ScVSiGe (Pm)

This crystal was modelled from ScVGe2 (Pmn21; itself made from ZrSi by substitution) by making a 1 + 1 superlattice of Ge and Si (100) planes (on the ordered crystal's own axes).

PBE: plane-wave DFT (VASP), gave the structure
PET-OMAD-S: machine-learned potential, relaxed for itself
r2SCAN: meta-GGA DFT (GPAW), at the PBE geometry

Computing times, on virtual CPUs of a shared server
Method | k-points | One run
PBE (VASP) | 10×7×5 | not given
r2SCAN (GPAW) | 10×7×5 | 5.9 min on 8 CPUs
PET-OMAD-S | n/a | under 1 s on 1 CPU
One run is the wall time to compute the 8-atom cell from scratch, at fixed geometry with those k-points, plus any analysis of its bands, orbitals and charges, which differs between methods.

The density of states is a broadened average over interpolated bands, and can be 20% or more from the value at the Fermi level itself.

The crystal is monoclinic (Pm). Its primitive cell in POSCAR format:
ScVSiGe
1.0
0 0 -3.6761
-0.0036 -5.1348 0
-6.8307 -0.0047 0
Sc V Si Ge
2 2 2 2
Direct
0 0.8739 0.4245
0.5 0.3683 0.5754
0.5 0.1328 0.067
0 0.617 0.9318
0 0.3488 0.27
0 0.1543 0.8176
0.5 0.6552 0.1864
0.5 0.8497 0.7272

At 0 K, PET-OMAD-S finds it unstable, with imaginary vibration in a supercell of 64 atoms (down to 55i cm⁻¹).

Property | Method and value
Formation energy (eV/atom) | PBE gives −0.511, PET-OMAD-S gives −0.582
Volume per atom (Å³) | PBE gives 16.12, PET-OMAD-S gives 15.55
Bulk modulus (GPa) | PET-OMAD-S gives 127
Density of states within 0.4 eV of E_F (states/eV per atom) | PBE gives 0.60, r2SCAN gives 0.52

It has no band gap in PBE, and the states at the Fermi level are mainly V d.